Relaxed structures: InN

Films of InN with (11-20) faces were cut to different thicknesses. Each has the bulk's composition, and bare surfaces. The in-plane lattice was held at the bulk's, and all atoms relaxed.

The (11-20) surface of InN (P63mc), 10.6 Å film, relaxed in PBEsol (Quantum ESPRESSO):
24
Lattice="6.116 0 0 0 5.7035 0 0 0 21.8471" pbc="T T F"
N 1.061 0.705 6.465
N 5.055 3.557 6.465
In 0.828 2.734 6.713
In 5.288 5.585 6.713
In 2.057 0.02 8.224
In 4.059 2.872 8.224
N 4.08 0.717 8.266
N 2.036 3.568 8.266
N 1.03 0.708 10.028
N 5.086 3.56 10.028
In 5.102 0.021 10.06
In 1.014 2.873 10.06
In 2.044 0.021 11.787
N 4.088 0.708 11.819
In 4.072 2.873 11.787
N 2.028 3.56 11.819
In 5.115 0.02 13.623
N 1.022 0.717 13.581
In 1.001 2.872 13.623
N 5.094 3.568 13.581
In 3.886 2.734 15.134
In 2.23 5.585 15.134
N 4.119 0.705 15.382
N 1.997 3.557 15.382
